Computed properties of BaMnZn2 (P4/mmm)

The starting structure is that of MnZn (Pm-3m), with half of the Mn replaced by Ba in one ordered arrangement.

We optimised the atoms and lattice with plane-wave PBE in GPAW, keeping the symmetry. We then ran LAK (VASP) on the result. For comparison we relaxed it with PBEsol (Quantum ESPRESSO).

Computing times, on virtual CPUs of a shared server
Method | k-points | One run
PBE (GPAW) | 12×12×5 | 6.1 min on 4 CPUs
PBEsol (Quantum ESPRESSO) | 12×12×5 | not given
LAK (VASP) | 12×12×5 | not given
One run is the wall time to compute the 4-atom cell from scratch, at fixed geometry with those k-points, plus any analysis of its bands, orbitals and charges, which differs between methods.

The density of states is a broadened average over interpolated bands, and can be 20% or more from the value at the Fermi level itself. The formation energy's elemental references include antiferromagnetic fcc Mn. The spins were started parallel.

The crystal is tetragonal (P4/mmm). Its primitive cell in fractional coordinates:
a, b, c = 3.412, 3.412, 7.559 Å; α, β, γ = 90°, 90°, 90°
Mn 0 0 0
Zn 0.5 0.5 0.1713
Zn 0.5 0.5 0.8287
Ba 0 0 0.5

Formation energy (eV/atom): PBE gives 0.146, PBEsol gives 0.157
Spin moment per atom (μB): PBE gives 0.91, LAK gives 0.98, PBEsol gives 0.88
Volume per atom (Å³): PBE gives 22.00, PBEsol gives 20.31
Density of states within 0.4 eV of E_F (states/eV per atom): PBE gives 0.67, LAK gives 0.47, PBEsol gives 0.66

It has no band gap in PBE.

At 0 K, PBE in the program VASP finds no imaginary vibration at the zone centre. In PBE an antiparallel order lies 7 meV per Mn atom lower.